Relaxed structures: Co2Al3

Films of Co2Al3 with (100) faces were cut to different thicknesses. Each has the bulk's composition, and bare surfaces. The in-plane lattice was held at the bulk's, and all atoms relaxed.

The (100) surface of Co2Al3 (C2/m), 3.7 Å film, relaxed in PBEsol (GPAW):
5
Lattice="6.4734 0 0 0 2.7367 0 0 0 15.3935" pbc="T T F"
Al 5.722 1.368 6.391
Co 4.063 0 7.385
Al 2.174 1.368 7.697
Co 0.284 0 8.009
Al 5.099 1.368 9.002

The (100) surface of Co2Al3 (C2/m), 7.4 Å film, relaxed in PBEsol (GPAW) (doubtful: the cells may differ in a second way, such as a distortion that only some of them made, so their differences needn't come from the stated change):
10
Lattice="6.4734 0 0 0 2.7367 0 0 0 19.0891" pbc="T T F"
Al 5.212 1.368 6.783
Al 1.575 1.368 7.31
Co 3.49 0 7.627
Co 6.37 0 8.413
Al 4.493 1.368 9.38
Al 2.029 0 9.709
Co 0.152 1.368 10.676
Co 3.032 1.368 11.462
Al 4.947 0 11.779
Al 1.31 0 12.306

The (100) surface of Co2Al3 (C2/m), 11.1 Å film, relaxed in PBEsol (GPAW):
15
Lattice="6.4734 0 0 0 2.7367 0 0 0 22.7846" pbc="T T F"
Al 5.648 1.368 6.576
Co 3.867 0 7.299
Al 1.942 1.368 7.505
Co 0.138 0 8.347
Al 4.638 1.368 9.024
Al 1.753 0 10.131
Co 6.257 1.368 10.771
Al 4.348 0 11.392
Co 2.438 1.368 12.013
Al 0.469 0 12.654
Al 4.057 1.368 13.76
Co 2.084 0 14.437
Al 0.281 1.368 15.28
Co 4.829 0 15.485
Al 3.047 1.368 16.209

The (100) surface of Co2Al3 (C2/m), 14.8 Å film, relaxed in PBEsol (GPAW) (doubtful: the cells may differ in a second way, such as a distortion that only some of them made, so their differences needn't come from the stated change):
20
Lattice="6.4734 0 0 0 2.7367 0 0 0 26.4801" pbc="T T F"
Al 5.137 1.368 6.872
Al 1.512 1.368 7.408
Co 3.426 0 7.721
Co 6.297 0 8.494
Al 4.429 1.368 9.485
Al 1.949 0 9.813
Co 0.099 1.368 10.731
Co 2.944 1.368 11.54
Al 4.899 0 11.923
Al 1.148 0 12.509
Al 3.248 1.368 13.971
Al 5.971 1.368 14.557
Co 1.453 0 14.94
Co 4.298 0 15.749
Al 2.447 1.368 16.667
Al 6.441 0 16.995
Co 4.572 1.368 17.986
Co 0.97 1.368 18.76
Al 2.885 0 19.072
Al 5.732 0 19.608
